Relaxed structures: C10H4N2S2

Biaxial strain was applied to C10H4N2S2 in the (010) plane. Positive strain is tensile. The atoms and the rest of the lattice relaxed, so that the only stress is the imposed one.

C10H4N2S2 (P21/c), relaxed in r2SCAN+D3(BJ):
{"group": "P2_1/c", "cell": {"a": 3.819, "b": 9.754, "c": 11.774, "beta": 92.36}, "sites": [["C", "4e", 0.2209, 0.0913, 0.7966], ["C", "4e", 0.3616, 0.6772, 0.9983], ["C", "4e", 0.3973, 0.1469, 0.8934], ["C", "4e", 0.4696, 0.2105, 0.4014], ["C", "4e", 0.4858, 0.5722, 0.5107], ["H", "4e", 0.2692, 0.5788, 0.9685], ["H", "4e", 0.3959, 0.1375, 0.3358], ["N", "4e", 0.0728, 0.0503, 0.7157], ["S", "4e", 0.2916, 0.6835, 0.4127]]}

C10H4N2S2 (P21/c), relaxed in rVV10:
{"group": "P2_1/c", "cell": {"a": 3.813, "b": 9.767, "c": 11.79, "beta": 92.43}, "sites": [["C", "4e", 0.2167, 0.0912, 0.7961], ["C", "4e", 0.3619, 0.6752, 0.9987], ["C", "4e", 0.3953, 0.1474, 0.8929], ["C", "4e", 0.4676, 0.2092, 0.4008], ["C", "4e", 0.4864, 0.5725, 0.5108], ["H", "4e", 0.2687, 0.5762, 0.9688], ["H", "4e", 0.3921, 0.1361, 0.3348], ["N", "4e", 0.066, 0.0491, 0.7151], ["S", "4e", 0.29, 0.6848, 0.4118]]}

C10H4N2S2 (P21/c), relaxed in r2SCAN+rVV10:
{"group": "P2_1/c", "cell": {"a": 3.789, "b": 9.742, "c": 11.761, "beta": 91.99}, "sites": [["C", "4e", 0.2223, 0.0918, 0.7967], ["C", "4e", 0.3608, 0.6767, 0.9978], ["C", "4e", 0.3985, 0.1473, 0.8936], ["C", "4e", 0.471, 0.2099, 0.4018], ["C", "4e", 0.4854, 0.5723, 0.5106], ["H", "4e", 0.2681, 0.5781, 0.9677], ["H", "4e", 0.3978, 0.1367, 0.3361], ["N", "4e", 0.0746, 0.0507, 0.7156], ["S", "4e", 0.2919, 0.6835, 0.4123]]}

C10H4N2S2 (P21/c), relaxed in HSE06+D3(BJ):
{"group": "P2_1/c", "cell": {"a": 3.84, "b": 9.783, "c": 11.838, "beta": 93.26}, "sites": [["C", "4e", 0.2181, 0.0903, 0.7972], ["C", "4e", 0.3611, 0.6792, 0.9981], ["C", "4e", 0.3966, 0.146, 0.894], ["C", "4e", 0.4692, 0.212, 0.4019], ["C", "4e", 0.486, 0.5722, 0.5107], ["H", "4e", 0.2683, 0.5811, 0.9681], ["H", "4e", 0.3953, 0.1393, 0.3364], ["N", "4e", 0.0699, 0.0488, 0.717], ["S", "4e", 0.2908, 0.6823, 0.4131]]}

C10H4N2S2 (P21/c), +1% biaxial strain in the (010) plane, relaxed in r2SCAN+D3(BJ):
{"group": "P2_1/c", "cell": {"a": 3.859, "b": 9.652, "c": 11.903, "beta": 92.38}, "sites": [["C", "4e", 0.2238, 0.0946, 0.7994], ["C", "4e", 0.353, 0.6746, 0.9973], ["C", "4e", 0.4018, 0.1494, 0.8951], ["C", "4e", 0.4782, 0.2069, 0.4035], ["C", "4e", 0.4838, 0.5729, 0.5104], ["H", "4e", 0.2588, 0.5757, 0.9674], ["H", "4e", 0.4077, 0.1326, 0.3387], ["N", "4e", 0.0746, 0.0542, 0.7194], ["S", "4e", 0.2875, 0.6839, 0.4131]]}

C10H4N2S2 (P21/c), +1% biaxial strain in the (010) plane, relaxed in rVV10:
{"group": "P2_1/c", "cell": {"a": 3.851, "b": 9.666, "c": 11.92, "beta": 92.43}, "sites": [["C", "4e", 0.2186, 0.0943, 0.7989], ["C", "4e", 0.354, 0.6726, 0.9979], ["C", "4e", 0.399, 0.1498, 0.8946], ["C", "4e", 0.4752, 0.2057, 0.4028], ["C", "4e", 0.4847, 0.5732, 0.5105], ["H", "4e", 0.2594, 0.5731, 0.968], ["H", "4e", 0.4023, 0.1313, 0.3376], ["N", "4e", 0.0664, 0.053, 0.7188], ["S", "4e", 0.286, 0.6854, 0.4124]]}

C10H4N2S2 (P21/c), +1% biaxial strain in the (010) plane, relaxed in r2SCAN+rVV10:
{"group": "P2_1/c", "cell": {"a": 3.827, "b": 9.645, "c": 11.887, "beta": 92.01}, "sites": [["C", "4e", 0.225, 0.0949, 0.7993], ["C", "4e", 0.3526, 0.6742, 0.997], ["C", "4e", 0.4027, 0.1496, 0.8952], ["C", "4e", 0.4792, 0.2065, 0.4037], ["C", "4e", 0.4836, 0.573, 0.5103], ["H", "4e", 0.2583, 0.5751, 0.9669], ["H", "4e", 0.409, 0.1321, 0.3387], ["N", "4e", 0.0759, 0.0547, 0.7192], ["S", "4e", 0.2879, 0.684, 0.4128]]}

C10H4N2S2 (P21/c), +1% biaxial strain in the (010) plane, relaxed in HSE06+D3(BJ):
{"group": "P2_1/c", "cell": {"a": 3.887, "b": 9.674, "c": 11.935, "beta": 93.05}, "sites": [["C", "4e", 0.2225, 0.0937, 0.7996], ["C", "4e", 0.3521, 0.6764, 0.9972], ["C", "4e", 0.4017, 0.1487, 0.8956], ["C", "4e", 0.4784, 0.2082, 0.4038], ["C", "4e", 0.484, 0.573, 0.5104], ["H", "4e", 0.2576, 0.5778, 0.9673], ["H", "4e", 0.4079, 0.1341, 0.339], ["N", "4e", 0.0734, 0.0531, 0.7203], ["S", "4e", 0.2867, 0.6828, 0.4136]]}

C10H4N2S2 (P21/c), +2% biaxial strain in the (010) plane, relaxed in r2SCAN+D3(BJ):
{"group": "P2_1/c", "cell": {"a": 3.897, "b": 9.578, "c": 12.021, "beta": 92.38}, "sites": [["C", "4e", 0.2268, 0.0971, 0.8015], ["C", "4e", 0.346, 0.6728, 0.9969], ["C", "4e", 0.4057, 0.1511, 0.8963], ["C", "4e", 0.4823, 0.5735, 0.5102], ["C", "4e", 0.4854, 0.2044, 0.4049], ["H", "4e", 0.2506, 0.5735, 0.9671], ["H", "4e", 0.4177, 0.1292, 0.3407], ["N", "4e", 0.077, 0.0576, 0.7224], ["S", "4e", 0.2843, 0.6841, 0.4138]]}

C10H4N2S2 (P21/c), +2% biaxial strain in the (010) plane, relaxed in rVV10:
{"group": "P2_1/c", "cell": {"a": 3.889, "b": 9.584, "c": 12.038, "beta": 92.43}, "sites": [["C", "4e", 0.2215, 0.0967, 0.801], ["C", "4e", 0.3469, 0.6705, 0.9976], ["C", "4e", 0.4029, 0.1516, 0.8958], ["C", "4e", 0.4824, 0.203, 0.404], ["C", "4e", 0.4832, 0.5738, 0.5104], ["H", "4e", 0.251, 0.5705, 0.9679], ["H", "4e", 0.4122, 0.1277, 0.3394], ["N", "4e", 0.0686, 0.0563, 0.7218], ["S", "4e", 0.2827, 0.6858, 0.4132]]}

C10H4N2S2 (P21/c), +2% biaxial strain in the (010) plane, relaxed in r2SCAN+rVV10:
{"group": "P2_1/c", "cell": {"a": 3.865, "b": 9.568, "c": 12.004, "beta": 92.01}, "sites": [["C", "4e", 0.2282, 0.0975, 0.8015], ["C", "4e", 0.3455, 0.6723, 0.9965], ["C", "4e", 0.4069, 0.1515, 0.8965], ["C", "4e", 0.4819, 0.5736, 0.5102], ["C", "4e", 0.4867, 0.2039, 0.4051], ["H", "4e", 0.25, 0.5729, 0.9664], ["H", "4e", 0.4195, 0.1285, 0.3408], ["N", "4e", 0.0783, 0.0581, 0.7222], ["S", "4e", 0.2847, 0.6842, 0.4135]]}

C10H4N2S2 (P21/c), +2% biaxial strain in the (010) plane, relaxed in HSE06+D3(BJ):
{"group": "P2_1/c", "cell": {"a": 3.925, "b": 9.593, "c": 12.053, "beta": 93.05}, "sites": [["C", "4e", 0.226, 0.0963, 0.8018], ["C", "4e", 0.3448, 0.6744, 0.9968], ["C", "4e", 0.406, 0.1505, 0.8968], ["C", "4e", 0.4823, 0.5735, 0.5102], ["C", "4e", 0.4861, 0.2055, 0.4052], ["H", "4e", 0.2489, 0.5754, 0.9669], ["H", "4e", 0.4185, 0.1304, 0.3411], ["N", "4e", 0.0764, 0.0565, 0.7232], ["S", "4e", 0.2834, 0.6831, 0.4142]]}

C10H4N2S2 (P21/c), +3% biaxial strain in the (010) plane, relaxed in r2SCAN+D3(BJ):
{"group": "P2_1/c", "cell": {"a": 3.935, "b": 9.507, "c": 12.139, "beta": 92.38}, "sites": [["C", "4e", 0.2313, 0.0997, 0.8036], ["C", "4e", 0.3381, 0.6712, 0.9964], ["C", "4e", 0.4107, 0.1529, 0.8975], ["C", "4e", 0.4804, 0.5739, 0.5101], ["C", "4e", 0.494, 0.202, 0.4062], ["H", "4e", 0.2415, 0.5716, 0.9667], ["H", "4e", 0.4298, 0.1259, 0.3427], ["N", "4e", 0.0812, 0.0611, 0.7251], ["S", "4e", 0.2809, 0.6841, 0.4144]]}

C10H4N2S2 (P21/c), +3% biaxial strain in the (010) plane, relaxed in rVV10:
{"group": "P2_1/c", "cell": {"a": 3.927, "b": 9.503, "c": 12.156, "beta": 92.43}, "sites": [["C", "4e", 0.226, 0.0995, 0.803], ["C", "4e", 0.3379, 0.6686, 0.9973], ["C", "4e", 0.4082, 0.1535, 0.897], ["C", "4e", 0.481, 0.5743, 0.5102], ["C", "4e", 0.4919, 0.2004, 0.4053], ["H", "4e", 0.2406, 0.5682, 0.9677], ["H", "4e", 0.4253, 0.124, 0.3413], ["N", "4e", 0.0727, 0.0601, 0.7245], ["S", "4e", 0.2785, 0.686, 0.4139]]}

C10H4N2S2 (P21/c), +3% biaxial strain in the (010) plane, relaxed in r2SCAN+rVV10:
{"group": "P2_1/c", "cell": {"a": 3.903, "b": 9.5, "c": 12.122, "beta": 92.01}, "sites": [["C", "4e", 0.2324, 0.1001, 0.8035], ["C", "4e", 0.3379, 0.6708, 0.9959], ["C", "4e", 0.4116, 0.1532, 0.8977], ["C", "4e", 0.4801, 0.574, 0.51], ["C", "4e", 0.4949, 0.2016, 0.4065], ["H", "4e", 0.2413, 0.5711, 0.966], ["H", "4e", 0.431, 0.1253, 0.3429], ["N", "4e", 0.0821, 0.0617, 0.725], ["S", "4e", 0.2815, 0.6842, 0.4141]]}

C10H4N2S2 (P21/c), +3% biaxial strain in the (010) plane, relaxed in HSE06+D3(BJ):
{"group": "P2_1/c", "cell": {"a": 3.964, "b": 9.519, "c": 12.171, "beta": 93.05}, "sites": [["C", "4e", 0.231, 0.099, 0.8038], ["C", "4e", 0.3367, 0.6727, 0.9962], ["C", "4e", 0.4112, 0.1523, 0.898], ["C", "4e", 0.4803, 0.574, 0.51], ["C", "4e", 0.495, 0.2031, 0.4066], ["H", "4e", 0.2396, 0.5734, 0.9664], ["H", "4e", 0.431, 0.127, 0.3431], ["N", "4e", 0.0814, 0.0602, 0.7258], ["S", "4e", 0.2801, 0.6832, 0.4148]]}

C10H4N2S2 (P21/c), +3% biaxial strain in the (010) plane, other dimensions held, relaxed in r2SCAN+D3(BJ):
{"group": "P2_1/c", "cell": {"a": 3.935, "b": 9.741, "c": 12.139, "beta": 92.38}, "sites": [["C", "4e", 0.23, 0.0967, 0.8032], ["C", "4e", 0.352, 0.6776, 0.9954], ["C", "4e", 0.4054, 0.1493, 0.8978], ["C", "4e", 0.4824, 0.2084, 0.407], ["C", "4e", 0.4835, 0.5725, 0.5099], ["H", "4e", 0.2591, 0.5799, 0.9655], ["H", "4e", 0.415, 0.1343, 0.3436], ["N", "4e", 0.0832, 0.0584, 0.7244], ["S", "4e", 0.2893, 0.681, 0.4138]]}

C10H4N2S2 (P21/c), +3% biaxial strain in the (010) plane, other dimensions held, relaxed in rVV10:
{"group": "P2_1/c", "cell": {"a": 3.927, "b": 9.755, "c": 12.156, "beta": 92.43}, "sites": [["C", "4e", 0.2255, 0.0964, 0.8026], ["C", "4e", 0.3532, 0.6755, 0.9958], ["C", "4e", 0.4027, 0.1497, 0.8974], ["C", "4e", 0.4793, 0.2072, 0.4064], ["C", "4e", 0.4844, 0.5727, 0.51], ["H", "4e", 0.26, 0.5772, 0.9658], ["H", "4e", 0.4097, 0.1328, 0.3427], ["N", "4e", 0.0763, 0.0574, 0.7235], ["S", "4e", 0.288, 0.6826, 0.413]]}

C10H4N2S2 (P21/c), +3% biaxial strain in the (010) plane, other dimensions held, relaxed in r2SCAN+rVV10:
{"group": "P2_1/c", "cell": {"a": 3.903, "b": 9.733, "c": 12.122, "beta": 92.01}, "sites": [["C", "4e", 0.2316, 0.097, 0.8032], ["C", "4e", 0.3511, 0.6772, 0.9951], ["C", "4e", 0.4066, 0.1496, 0.8979], ["C", "4e", 0.4832, 0.5725, 0.5098], ["C", "4e", 0.4838, 0.208, 0.4072], ["H", "4e", 0.2578, 0.5793, 0.9649], ["H", "4e", 0.4171, 0.1337, 0.3437], ["N", "4e", 0.0848, 0.059, 0.7241], ["S", "4e", 0.2893, 0.6812, 0.4135]]}

C10H4N2S2 (P21/c), +3% biaxial strain in the (010) plane, other dimensions held, relaxed in HSE06+D3(BJ):
{"group": "P2_1/c", "cell": {"a": 3.964, "b": 9.769, "c": 12.171, "beta": 93.05}, "sites": [["C", "4e", 0.229, 0.0954, 0.8034], ["C", "4e", 0.3517, 0.6795, 0.9955], ["C", "4e", 0.4051, 0.1483, 0.8982], ["C", "4e", 0.4821, 0.2101, 0.4071], ["C", "4e", 0.4838, 0.5724, 0.5099], ["H", "4e", 0.2586, 0.5821, 0.9656], ["H", "4e", 0.4147, 0.1361, 0.3438], ["N", "4e", 0.0827, 0.0569, 0.725], ["S", "4e", 0.2888, 0.68, 0.4144]]}
